Relaxed structures: CsPbBr3

A uniaxial stress strained CsPbBr3 along [001]. Positive strain is tensile. The atoms and the rest of the lattice relaxed, so that the only stress is the imposed one.

CsPbBr3 (Pm-3m), -1.5% uniaxial strain along [001], relaxed in PBEsol (VASP):
{"group": "P4/mmm", "cell": {"a": 5.876, "c": 5.778}, "sites": [["Br", "1c", 0.5, 0.5, 0], ["Br", "2e", 0, 0.5, 0.5], ["Cs", "1a", 0, 0, 0], ["Pb", "1d", 0.5, 0.5, 0.5]]}

CsPbBr3 (Pm-3m), -1.5% uniaxial strain along [001], relaxed in r2SCAN (VASP):
{"group": "P4/mmm", "cell": {"a": 5.944, "c": 5.844}, "sites": [["Br", "1c", 0.5, 0.5, 0], ["Br", "2e", 0, 0.5, 0.5], ["Cs", "1a", 0, 0, 0], ["Pb", "1d", 0.5, 0.5, 0.5]]}

CsPbBr3 (Pm-3m), -3% uniaxial strain along [001], relaxed in PBEsol (VASP):
{"group": "P4/mmm", "cell": {"a": 5.887, "c": 5.69}, "sites": [["Br", "1c", 0.5, 0.5, 0], ["Br", "2e", 0, 0.5, 0.5], ["Cs", "1a", 0, 0, 0], ["Pb", "1d", 0.5, 0.5, 0.5]]}

CsPbBr3 (Pm-3m), -3% uniaxial strain along [001], relaxed in r2SCAN (VASP):
{"group": "P4/mmm", "cell": {"a": 5.956, "c": 5.755}, "sites": [["Br", "1c", 0.5, 0.5, 0], ["Br", "2e", 0, 0.5, 0.5], ["Cs", "1a", 0, 0, 0], ["Pb", "1d", 0.5, 0.5, 0.5]]}

CsPbBr3 (Pm-3m), -4.5% uniaxial strain along [001], relaxed in PBEsol (VASP):
{"group": "P4/mmm", "cell": {"a": 5.898, "c": 5.602}, "sites": [["Br", "1c", 0.5, 0.5, 0], ["Br", "2e", 0, 0.5, 0.5], ["Cs", "1a", 0, 0, 0], ["Pb", "1d", 0.5, 0.5, 0.5]]}

CsPbBr3 (Pm-3m), -4.5% uniaxial strain along [001], relaxed in r2SCAN (VASP):
{"group": "P4/mmm", "cell": {"a": 5.968, "c": 5.666}, "sites": [["Br", "1c", 0.5, 0.5, 0], ["Br", "2e", 0, 0.5, 0.5], ["Cs", "1a", 0, 0, 0], ["Pb", "1d", 0.5, 0.5, 0.5]]}

CsPbBr3 (Pm-3m), -4.5% uniaxial strain along [001], other dimensions held, relaxed in PBEsol (VASP):
{"group": "P4/mmm", "cell": {"a": 5.866, "c": 5.602}, "sites": [["Br", "1c", 0.5, 0.5, 0], ["Br", "2e", 0, 0.5, 0.5], ["Cs", "1a", 0, 0, 0], ["Pb", "1d", 0.5, 0.5, 0.5]]}

CsPbBr3 (Pm-3m), -4.5% uniaxial strain along [001], other dimensions held, relaxed in r2SCAN (VASP):
{"group": "P4/mmm", "cell": {"a": 5.933, "c": 5.666}, "sites": [["Br", "1c", 0.5, 0.5, 0], ["Br", "2e", 0, 0.5, 0.5], ["Cs", "1a", 0, 0, 0], ["Pb", "1d", 0.5, 0.5, 0.5]]}
